Relaxed structures: TaIrSi

In TaIrSi, every Ta atom was replaced by Zr or Nb. Each began in the structure of TaIrSi, and the atoms and the lattice relaxed within its symmetry.

ZrIrSi (Pnma), relaxed in PBEsol (VASP):
{"group": "Pnma", "cell": {"a": 6.524, "b": 3.944, "c": 7.37}, "sites": [["Ir", "4c", 0.1511, 0.75, 0.0651], ["Si", "4c", 0.2219, 0.25, 0.8813], ["Zr", "4c", 0.0178, 0.75, 0.6818]]}

NbIrSi (Pnma), relaxed in PBEsol (VASP):
{"group": "Pnma", "cell": {"a": 6.394, "b": 3.781, "c": 7.263}, "sites": [["Ir", "4c", 0.1456, 0.75, 0.063], ["Nb", "4c", 0.0243, 0.75, 0.6729], ["Si", "4c", 0.2316, 0.25, 0.8754]]}

ZrIrSi (Pnma), held on the lattice of TaIrSi, relaxed in PBEsol (VASP):
{"group": "Pnma", "cell": {"a": 6.371, "b": 3.78, "c": 7.261}, "sites": [["Ir", "4c", 0.1512, 0.75, 0.0651], ["Si", "4c", 0.2243, 0.25, 0.8783], ["Zr", "4c", 0.0201, 0.75, 0.6789]]}
